Relaxed structures: Al3Ni2

In Al3Ni2, one Al atom in 18 (6-fold site) was replaced by Cr, Mo or Pd. All runs used one cell of 30 atoms, in which the atoms and the lattice relaxed.

Cr substituting for Al (6-fold site) in Al3Ni2 (P-3m1), 1 in 18, spin-polarized, relaxed in r2SCAN:
{"group": "P-31m", "cell": {"a": 6.954, "c": 9.731}, "sites": [["Al", "1b", 0, 0, 0.5], ["Al", "2c", "1/3", "2/3", 0], ["Al", "2d", "1/3", "2/3", 0.5], ["Al", "6k", 0, 0.327, 0.8248], ["Al", "6k", 0, 0.3359, 0.3244], ["Cr", "1a", 0, 0, 0], ["Ni", "6k", 0, 0.3329, 0.5734], ["Ni", "6k", 0, 0.3386, 0.0741]]}

Cr substituting for Al (6-fold site) in Al3Ni2 (P-3m1), 1 in 18, spin-polarized, relaxed in PBEsol:
{"group": "P-31m", "cell": {"a": 6.938, "c": 9.719}, "sites": [["Al", "1b", 0, 0, 0.5], ["Al", "2c", "1/3", "2/3", 0], ["Al", "2d", "1/3", "2/3", 0.5], ["Al", "6k", 0, 0.326, 0.1754], ["Al", "6k", 0, 0.3368, 0.6759], ["Cr", "1a", 0, 0, 0], ["Ni", "6k", 0, 0.3326, 0.4267], ["Ni", "6k", 0, 0.336, 0.9265]]}

Cr substituting for Al (6-fold site) in Al3Ni2 (P-3m1), 1 in 18, spin-polarized, relaxed in r2SCAN+rVV10:
{"group": "P-31m", "cell": {"a": 6.939, "c": 9.715}, "sites": [["Al", "1b", 0, 0, 0.5], ["Al", "2c", "1/3", "2/3", 0], ["Al", "2d", "1/3", "2/3", 0.5], ["Al", "6k", 0, 0.3269, 0.1753], ["Al", "6k", 0, 0.336, 0.6757], ["Cr", "1a", 0, 0, 0], ["Ni", "6k", 0, 0.3329, 0.4267], ["Ni", "6k", 0, 0.3384, 0.926]]}

Cr substituting for Al (6-fold site) in Al3Ni2 (P-3m1), 1 in 18, spin-polarized, relaxed in HSE06:
{"group": "P-31m", "cell": {"a": 6.957, "c": 9.746}, "sites": [["Al", "1b", 0, 0, 0.5], ["Al", "2c", "1/3", "2/3", 0], ["Al", "2d", "1/3", "2/3", 0.5], ["Al", "6k", 0, 0.3266, 0.825], ["Al", "6k", 0, 0.3359, 0.3246], ["Cr", "1a", 0, 0, 0], ["Ni", "6k", 0, 0.333, 0.5728], ["Ni", "6k", 0, 0.341, 0.0744]]}

Mo substituting for Al (6-fold site) in Al3Ni2 (P-3m1), 1 in 18, relaxed in r2SCAN:
{"group": "P-31m", "cell": {"a": 6.982, "c": 9.702}, "sites": [["Al", "1b", 0, 0, 0.5], ["Al", "2c", "1/3", "2/3", 0], ["Al", "2d", "1/3", "2/3", 0.5], ["Al", "6k", 0, 0.3339, 0.3248], ["Al", "6k", 0, 0.3349, 0.8231], ["Mo", "1a", 0, 0, 0], ["Ni", "6k", 0, 0.3325, 0.074], ["Ni", "6k", 0, 0.3326, 0.5733]]}

Mo substituting for Al (6-fold site) in Al3Ni2 (P-3m1), 1 in 18, relaxed in PBEsol:
{"group": "P-31m", "cell": {"a": 6.975, "c": 9.69}, "sites": [["Al", "1b", 0, 0, 0.5], ["Al", "2c", "1/3", "2/3", 0], ["Al", "2d", "1/3", "2/3", 0.5], ["Al", "6k", 0, 0.3334, 0.8231], ["Al", "6k", 0, 0.3345, 0.3245], ["Mo", "1a", 0, 0, 0], ["Ni", "6k", 0, 0.3325, 0.573], ["Ni", "6k", 0, 0.3329, 0.0739]]}

Mo substituting for Al (6-fold site) in Al3Ni2 (P-3m1), 1 in 18, relaxed in r2SCAN+rVV10:
{"group": "P-31m", "cell": {"a": 6.968, "c": 9.685}, "sites": [["Al", "1b", 0, 0, 0.5], ["Al", "2c", "1/3", "2/3", 0], ["Al", "2d", "1/3", "2/3", 0.5], ["Al", "6k", 0, 0.3338, 0.3248], ["Al", "6k", 0, 0.335, 0.823], ["Mo", "1a", 0, 0, 0], ["Ni", "6k", 0, 0.3325, 0.074], ["Ni", "6k", 0, 0.3326, 0.5732]]}

Mo substituting for Al (6-fold site) in Al3Ni2 (P-3m1), 1 in 18, relaxed in HSE06:
{"group": "P-31m", "cell": {"a": 6.98, "c": 9.688}, "sites": [["Al", "1b", 0, 0, 0.5], ["Al", "2c", "1/3", "2/3", 0], ["Al", "2d", "1/3", "2/3", 0.5], ["Al", "6k", 0, 0.334, 0.1766], ["Al", "6k", 0, 0.3345, 0.6752], ["Mo", "1a", 0, 0, 0], ["Ni", "6k", 0, 0.3324, 0.9268], ["Ni", "6k", 0, 0.3324, 0.427]]}

Pd substituting for Al (6-fold site) in Al3Ni2 (P-3m1), 1 in 18, relaxed in r2SCAN:
{"group": "P-31m", "cell": {"a": 6.965, "c": 9.724}, "sites": [["Al", "1b", 0, 0, 0.5], ["Al", "2c", "1/3", "2/3", 0], ["Al", "2d", "1/3", "2/3", 0.5], ["Al", "6k", 0, 0.3196, 0.8265], ["Al", "6k", 0, 0.3397, 0.3247], ["Ni", "6k", 0, 0.332, 0.5734], ["Ni", "6k", 0, 0.3453, 0.076], ["Pd", "1a", 0, 0, 0]]}

Pd substituting for Al (6-fold site) in Al3Ni2 (P-3m1), 1 in 18, relaxed in PBEsol:
{"group": "P-31m", "cell": {"a": 6.959, "c": 9.711}, "sites": [["Al", "1b", 0, 0, 0.5], ["Al", "2c", "1/3", "2/3", 0], ["Al", "2d", "1/3", "2/3", 0.5], ["Al", "6k", 0, 0.3173, 0.1734], ["Al", "6k", 0, 0.3408, 0.6756], ["Ni", "6k", 0, 0.3318, 0.4268], ["Ni", "6k", 0, 0.346, 0.9242], ["Pd", "1a", 0, 0, 0]]}

Pd substituting for Al (6-fold site) in Al3Ni2 (P-3m1), 1 in 18, relaxed in r2SCAN+rVV10:
{"group": "P-31m", "cell": {"a": 6.95, "c": 9.708}, "sites": [["Al", "1b", 0, 0, 0.5], ["Al", "2c", "1/3", "2/3", 0], ["Al", "2d", "1/3", "2/3", 0.5], ["Al", "6k", 0, 0.3196, 0.8264], ["Al", "6k", 0, 0.3397, 0.3246], ["Ni", "6k", 0, 0.332, 0.5734], ["Ni", "6k", 0, 0.3452, 0.0759], ["Pd", "1a", 0, 0, 0]]}

Pd substituting for Al (6-fold site) in Al3Ni2 (P-3m1), 1 in 18, relaxed in HSE06:
{"group": "P-31m", "cell": {"a": 6.966, "c": 9.721}, "sites": [["Al", "1b", 0, 0, 0.5], ["Al", "2c", "1/3", "2/3", 0], ["Al", "2d", "1/3", "2/3", 0.5], ["Al", "6k", 0, 0.3151, 0.8276], ["Al", "6k", 0, 0.3405, 0.3252], ["Ni", "6k", 0, 0.3323, 0.5731], ["Ni", "6k", 0, 0.3484, 0.0769], ["Pd", "1a", 0, 0, 0]]}
